Relaxed structures: Sn5Se2Te3

A uniaxial stress strained Sn5Se2Te3 along [0001]. Positive strain is tensile. Indices refer to the conventional cell of the ordered crystal (R-3m). The atoms and the rest of the lattice relaxed, so that the only stress is the imposed one.

Sn5Se2Te3 (R-3m), relaxed in LDA (Quantum ESPRESSO):
{"group": "R-3m", "cell": {"a": 4.314, "c": 52.507}, "sites": [["Se", "6c", 0, 0, 0.3026], ["Sn", "3a", 0, 0, 0], ["Sn", "6c", 0, 0, 0.2018], ["Sn", "6c", 0, 0, 0.3947], ["Te", "3b", 0, 0, 0.5], ["Te", "6c", 0, 0, 0.0965]]}

Sn5Se2Te3 (R-3m), -2.4% uniaxial strain along [0001], relaxed in r2SCAN (VASP):
{"group": "R-3m", "cell": {"a": 4.444, "c": 52.517}, "sites": [["Se", "6c", 0, 0, 0.3025], ["Sn", "3a", 0, 0, 0], ["Sn", "6c", 0, 0, 0.2018], ["Sn", "6c", 0, 0, 0.3946], ["Te", "3b", 0, 0, 0.5], ["Te", "6c", 0, 0, 0.0966]]}

Sn5Se2Te3 (R-3m), -2.4% uniaxial strain along [0001], relaxed in PBEsol (VASP):
{"group": "R-3m", "cell": {"a": 4.391, "c": 51.795}, "sites": [["Se", "6c", 0, 0, 0.3026], ["Sn", "3a", 0, 0, 0], ["Sn", "6c", 0, 0, 0.2018], ["Sn", "6c", 0, 0, 0.3944], ["Te", "3b", 0, 0, 0.5], ["Te", "6c", 0, 0, 0.0964]]}

Sn5Se2Te3 (R-3m), -2.4% uniaxial strain along [0001], relaxed in LDA (SIESTA):
{"group": "R-3m", "cell": {"a": 4.387, "c": 51.709}, "sites": [["Se", "6c", 0, 0, 0.3025], ["Sn", "3a", 0, 0, 0], ["Sn", "6c", 0, 0, 0.2017], ["Sn", "6c", 0, 0, 0.3948], ["Te", "3b", 0, 0, 0.5], ["Te", "6c", 0, 0, 0.0966]]}

Sn5Se2Te3 (R-3m), -1.2% uniaxial strain along [0001], relaxed in r2SCAN (VASP):
{"group": "R-3m", "cell": {"a": 4.426, "c": 53.163}, "sites": [["Se", "6c", 0, 0, 0.3025], ["Sn", "3a", 0, 0, 0], ["Sn", "6c", 0, 0, 0.2017], ["Sn", "6c", 0, 0, 0.3947], ["Te", "3b", 0, 0, 0.5], ["Te", "6c", 0, 0, 0.0966]]}

Sn5Se2Te3 (R-3m), -1.2% uniaxial strain along [0001], relaxed in PBEsol (VASP):
{"group": "R-3m", "cell": {"a": 4.373, "c": 52.431}, "sites": [["Se", "6c", 0, 0, 0.3026], ["Sn", "3a", 0, 0, 0], ["Sn", "6c", 0, 0, 0.2018], ["Sn", "6c", 0, 0, 0.3945], ["Te", "3b", 0, 0, 0.5], ["Te", "6c", 0, 0, 0.0965]]}

Sn5Se2Te3 (R-3m), -1.2% uniaxial strain along [0001], relaxed in LDA (SIESTA):
{"group": "R-3m", "cell": {"a": 4.368, "c": 52.344}, "sites": [["Se", "6c", 0, 0, 0.3024], ["Sn", "3a", 0, 0, 0], ["Sn", "6c", 0, 0, 0.2017], ["Sn", "6c", 0, 0, 0.3949], ["Te", "3b", 0, 0, 0.5], ["Te", "6c", 0, 0, 0.0967]]}

Sn5Se2Te3 (R-3m), +1.2% uniaxial strain along [0001], relaxed in r2SCAN (VASP):
{"group": "R-3m", "cell": {"a": 4.391, "c": 54.454}, "sites": [["Se", "6c", 0, 0, 0.3024], ["Sn", "3a", 0, 0, 0], ["Sn", "6c", 0, 0, 0.2017], ["Sn", "6c", 0, 0, 0.3949], ["Te", "3b", 0, 0, 0.5], ["Te", "6c", 0, 0, 0.0967]]}

Sn5Se2Te3 (R-3m), +1.2% uniaxial strain along [0001], relaxed in PBEsol (VASP):
{"group": "R-3m", "cell": {"a": 4.336, "c": 53.705}, "sites": [["Se", "6c", 0, 0, 0.3025], ["Sn", "3a", 0, 0, 0], ["Sn", "6c", 0, 0, 0.2017], ["Sn", "6c", 0, 0, 0.3948], ["Te", "3b", 0, 0, 0.5], ["Te", "6c", 0, 0, 0.0966]]}

Sn5Se2Te3 (R-3m), +1.2% uniaxial strain along [0001], relaxed in LDA (SIESTA):
{"group": "R-3m", "cell": {"a": 4.332, "c": 53.616}, "sites": [["Se", "6c", 0, 0, 0.3023], ["Sn", "3a", 0, 0, 0], ["Sn", "6c", 0, 0, 0.2016], ["Sn", "6c", 0, 0, 0.3951], ["Te", "3b", 0, 0, 0.5], ["Te", "6c", 0, 0, 0.0968]]}

Sn5Se2Te3 (R-3m), +2.4% uniaxial strain along [0001], relaxed in r2SCAN (VASP):
{"group": "R-3m", "cell": {"a": 4.373, "c": 55.1}, "sites": [["Se", "6c", 0, 0, 0.3024], ["Sn", "3a", 0, 0, 0], ["Sn", "6c", 0, 0, 0.2016], ["Sn", "6c", 0, 0, 0.395], ["Te", "3b", 0, 0, 0.5], ["Te", "6c", 0, 0, 0.0968]]}

Sn5Se2Te3 (R-3m), +2.4% uniaxial strain along [0001], relaxed in PBEsol (VASP):
{"group": "R-3m", "cell": {"a": 4.317, "c": 54.342}, "sites": [["Se", "6c", 0, 0, 0.3024], ["Sn", "3a", 0, 0, 0], ["Sn", "6c", 0, 0, 0.2017], ["Sn", "6c", 0, 0, 0.3949], ["Te", "3b", 0, 0, 0.5], ["Te", "6c", 0, 0, 0.0967]]}

Sn5Se2Te3 (R-3m), +2.4% uniaxial strain along [0001], relaxed in LDA (Quantum ESPRESSO):
{"group": "R-3m", "cell": {"a": 4.275, "c": 53.774}, "sites": [["Se", "6c", 0, 0, 0.3025], ["Sn", "3a", 0, 0, 0], ["Sn", "6c", 0, 0, 0.2017], ["Sn", "6c", 0, 0, 0.3949], ["Te", "3b", 0, 0, 0.5], ["Te", "6c", 0, 0, 0.0967]]}

Sn5Se2Te3 (R-3m), +2.4% uniaxial strain along [0001], other dimensions held, relaxed in r2SCAN (VASP):
{"group": "R-3m", "cell": {"a": 4.408, "c": 55.1}, "sites": [["Se", "6c", 0, 0, 0.3023], ["Sn", "3a", 0, 0, 0], ["Sn", "6c", 0, 0, 0.2016], ["Sn", "6c", 0, 0, 0.395], ["Te", "3b", 0, 0, 0.5], ["Te", "6c", 0, 0, 0.0968]]}

Sn5Se2Te3 (R-3m), +2.4% uniaxial strain along [0001], other dimensions held, relaxed in PBEsol (VASP):
{"group": "R-3m", "cell": {"a": 4.355, "c": 54.342}, "sites": [["Se", "6c", 0, 0, 0.3024], ["Sn", "3a", 0, 0, 0], ["Sn", "6c", 0, 0, 0.2017], ["Sn", "6c", 0, 0, 0.3948], ["Te", "3b", 0, 0, 0.5], ["Te", "6c", 0, 0, 0.0967]]}

Sn5Se2Te3 (R-3m), +2.4% uniaxial strain along [0001], other dimensions held, relaxed in LDA (SIESTA):
{"group": "R-3m", "cell": {"a": 4.35, "c": 54.252}, "sites": [["Se", "6c", 0, 0, 0.3023], ["Sn", "3a", 0, 0, 0], ["Sn", "6c", 0, 0, 0.2016], ["Sn", "6c", 0, 0, 0.3952], ["Te", "3b", 0, 0, 0.5], ["Te", "6c", 0, 0, 0.0969]]}
